Computed properties of Sr2HfZrP4 (P-1)

This crystal was modelled from Sr2HfZrP4 (P2/m) by rearranging the Sr and Zr atoms into a pattern of space group P-1.

How was it computed?
r2SCAN: meta-GGA DFT (VASP), gave the structure
PBEsol: plane-wave DFT (VASP), relaxed for itself
MACE-MPA-0: machine-learned potential, relaxed for itself

Computing times, on virtual CPUs of a shared Intel Xeon server
Method | k-points | One run
r2SCAN (VASP) | 5×5×5 | not given
r2SCAN (GPAW) | 5×5×5 | 28 min on 8 CPUs
PBEsol (VASP) | 5×5×5 | not given
HSE06 (VASP) | 3×3×3 | not given
MACE-MPA-0 | n/a | under 1 s on 1 CPU
One run is the wall time to compute the 16-atom cell from scratch, at fixed geometry with those k-points, plus any analysis of its bands, orbitals and charges, which differs between methods.

The formation energy's elemental references include orthorhombic P.

Where are the atoms?
The crystal is triclinic (P-1). Its primitive cell in extended XYZ format, in Å:
16
Lattice="0.0494 -8.0039 -0.0504 7.0166 -4.0447 0.0066 -2.3274 4.06 6.4933" pbc="T T T"
P -0.143 0.119 4.837
P -0.035 -4.071 4.721
P 4.881 -8.107 1.613
P 4.773 -3.917 1.728
P 0.958 -5.864 1.599
P 1.101 -2.103 1.541
P 3.638 -5.886 4.908
P 3.781 -2.124 4.851
Sr 0 0 0
Sr 3.533 -6.024 -0.022
Sr 2.345 0.008 3.25
Sr 2.369 -3.994 3.225
Zr 0.025 -4.002 -0.025
Zr 3.508 -2.022 0.003
Hf -1.164 2.03 3.247
Hf -1.139 -1.972 3.221

What is known of its stability?
At 0 K, MACE-MPA-0 finds it unstable, with imaginary vibration at the zone centre (down to 44i cm⁻¹). In r2SCAN another ordering, of space group P2/m, lies 184 meV/atom lower.

What does the calculation predict?
Formation energy (eV/atom): r2SCAN gives −1.230, PBEsol gives −1.089, MACE-MPA-0 gives −1.054
Volume per atom (Å³): r2SCAN gives 22.66, PBEsol gives 21.80, MACE-MPA-0 gives 23.00
Bulk modulus (GPa): MACE-MPA-0 gives 79

It has no band gap in r2SCAN.